Relaxed structures: Ti2P2As3I3

A uniaxial stress strained Ti2P2As3I3 along [010]. Positive strain is tensile. Indices refer to the conventional cell of the ordered crystal (Cm). The atoms and the rest of the lattice relaxed, so that the only stress is the imposed one.

Ti2P2As3I3 (Cm), -3% uniaxial strain along [010], relaxed in PBE+D3(BJ) (VASP):
{"group": "Cm", "cell": {"a": 6.934, "b": 10.771, "c": 6.82, "beta": 109.31}, "sites": [["As", "2a", 0.3373, 0, 0.6945], ["As", "4b", 0.216, 0.192, 0.2708], ["I", "2a", 0.2367, 0.5, 0.2805], ["I", "4b", 0.2015, 0.3204, 0.7587], ["P", "2a", 0.0557, 0, 0.7884], ["P", "2a", 0.183, 0, 0.1207], ["Ti", "4b", 0.4261, 0.1456, 0.0284]]}

Ti2P2As3I3 (Cm), -1.5% uniaxial strain along [010], relaxed in PBE+D3(BJ) (VASP):
{"group": "Cm", "cell": {"a": 6.908, "b": 10.937, "c": 6.753, "beta": 108.6}, "sites": [["As", "2a", 0.3417, 0, 0.6914], ["As", "4b", 0.2124, 0.1902, 0.2705], ["I", "2a", 0.2336, 0.5, 0.2813], ["I", "4b", 0.2032, 0.3188, 0.761], ["P", "2a", 0.0586, 0, 0.7869], ["P", "2a", 0.1822, 0, 0.1216], ["Ti", "4b", 0.4264, 0.1438, 0.0279]]}

Ti2P2As3I3 (Cm), +1.5% uniaxial strain along [010], relaxed in PBE+D3(BJ) (VASP):
{"group": "Cm", "cell": {"a": 6.889, "b": 11.27, "c": 6.549, "beta": 106.27}, "sites": [["As", "2a", 0.3582, 0, 0.6813], ["As", "4b", 0.2004, 0.1856, 0.2724], ["I", "2a", 0.2206, 0.5, 0.2839], ["I", "4b", 0.2112, 0.3153, 0.7679], ["P", "2a", 0.071, 0, 0.7795], ["P", "2a", 0.1766, 0, 0.1213], ["Ti", "4b", 0.4251, 0.1399, 0.0268]]}

Ti2P2As3I3 (Cm), +3% uniaxial strain along [010], relaxed in PBE+D3(BJ) (VASP):
{"group": "Cm", "cell": {"a": 6.88, "b": 11.437, "c": 6.459, "beta": 105.38}, "sites": [["As", "2a", 0.3635, 0, 0.6758], ["As", "4b", 0.197, 0.1833, 0.2747], ["I", "2a", 0.2153, 0.5, 0.284], ["I", "4b", 0.2148, 0.3135, 0.7704], ["P", "2a", 0.0758, 0, 0.7781], ["P", "2a", 0.1748, 0, 0.1231], ["Ti", "4b", 0.4235, 0.1378, 0.0245]]}

Ti2P2As3I3 (Cm), +3% uniaxial strain along [010], other dimensions held, relaxed in PBE+D3(BJ) (VASP):
{"group": "Cm", "cell": {"a": 6.902, "b": 11.437, "c": 6.638, "beta": 107.18}, "sites": [["As", "2a", 0.355, 0, 0.6863], ["As", "4b", 0.2054, 0.1842, 0.269], ["I", "2a", 0.2236, 0.5, 0.2821], ["I", "4b", 0.206, 0.3137, 0.7686], ["P", "2a", 0.0693, 0, 0.7829], ["P", "2a", 0.1803, 0, 0.1225], ["Ti", "4b", 0.4246, 0.1388, 0.0255]]}
